Relaxed structures: Ga2TeSe

One point defect at a time was put into Ga2TeSe: Te vacancy (site 1 of 3); Te vacancy (site 2 of 3). The perfect cell has 36 atoms. Its lattice was held, and the atoms relaxed.

Ga2TeSe (Cm), relaxed in PBE+D3(BJ) (GPAW):
{"group": "Cm", "cell": {"a": 16.702, "b": 3.956, "c": 10.096, "beta": 103.73}, "sites": [["Ga", "2a", 0.0712, 0.5, 0.084], ["Ga", "2a", 0.1378, 0, 0.4324], ["Ga", "2a", 0.2429, 0, 0.3006], ["Ga", "2a", 0.2533, 0.5, 0.6995], ["Ga", "2a", 0.3579, 0.5, 0.5666], ["Ga", "2a", 0.4401, 0, 0.9121], ["Se", "2a", 0.1583, 0, 0.6829], ["Se", "2a", 0.1613, 0, 0.0608], ["Se", "2a", 0.3375, 0.5, 0.3162], ["Te", "2a", 0.0348, 0.5, 0.3313], ["Te", "2a", 0.3421, 0.5, 0.9559], ["Te", "2a", 0.4629, 0, 0.6577]]}

A neutral Te vacancy (site 1 of 3) in Ga2TeSe (Cm), 36-atom cell, relaxed in PBE+D3(BJ) (GPAW):
35
Lattice="-2.6251 0 9.7485 8.3489 -5.9343 0.1958 8.3489 5.9343 0.1958" pbc="T T T"
Se 2.552 0 0.681
Se 10.708 -2.029 0.805
Se 10.708 2.029 0.805
Ga 9.19 -4.08 1.033
Ga 9.19 4.08 1.033
Ga 9.209 0 1.076
Ga 3.27 0 3.05
Ga 11.573 -1.992 3.145
Ga 11.573 1.992 3.145
Se 4.794 -1.992 3.218
Se 13.132 0 3.177
Se 4.794 1.992 3.218
Te 8.073 -3.946 3.511
Te 8.02 0 3.502
Te 8.073 3.946 3.511
Ga 1.186 0 4.319
Ga 9.546 -1.933 4.502
Ga 9.546 1.933 4.502
Ga 4.494 -2.002 5.678
Ga 13.036 0 5.669
Ga 4.494 2.002 5.678
Te 6.066 -3.952 6.602
Te 5.961 0 6.648
Te 6.066 3.952 6.602
Se 0.91 0 6.777
Ga 2.414 -2.02 6.957
Se 9.328 -1.878 6.965
Se 9.328 1.878 6.965
Ga 2.414 2.02 6.957
Ga 11.083 0 7.209
Ga 4.826 -4.458 8.957
Ga 4.826 4.458 8.957
Ga 4.855 0 9.1
Te 3.249 -2.207 9.462
Te 3.249 2.207 9.462

A neutral Te vacancy (site 2 of 3) in Ga2TeSe (Cm), 36-atom cell, relaxed in PBE+D3(BJ) (GPAW):
35
Lattice="-2.6251 0 9.7485 8.3489 -5.9343 0.1958 8.3489 5.9343 0.1958" pbc="T T T"
Se 2.607 0.045 0.665
Ga 9.375 3.956 0.779
Se 10.893 -1.978 0.888
Se 10.956 1.933 0.86
Ga 9.337 -3.96 1.05
Ga 9.337 0.003 1.05
Ga 3.298 0.014 3.065
Se 4.838 -1.978 3.239
Ga 11.585 -1.978 3.263
Ga 11.647 1.964 3.261
Te 8.085 3.956 3.252
Te 8.046 -3.961 3.435
Te 8.046 0.005 3.435
Se 4.807 2.04 3.355
Se 13.156 -0.062 3.551
Ga 1.148 -0.027 4.209
Ga 9.497 2.005 4.405
Ga 9.472 -1.978 4.496
Ga 4.528 -1.978 5.684
Ga 4.414 2.245 5.83
Ga 12.762 -0.267 6.026
Te 5.957 -4.105 6.607
Te 5.957 0.149 6.607
Se 0.833 -0.051 6.673
Ga 2.421 -1.978 6.922
Se 9.182 2.029 6.869
Se 9.05 -1.978 6.951
Ga 2.264 2.007 7.024
Ga 10.613 -0.029 7.22
Ga 5.095 3.956 8.496
Ga 4.959 -3.98 9.087
Ga 4.959 0.024 9.087
Te 3.221 -1.978 9.456
Te 3.309 2.084 9.466
Te 11.658 -0.106 9.662
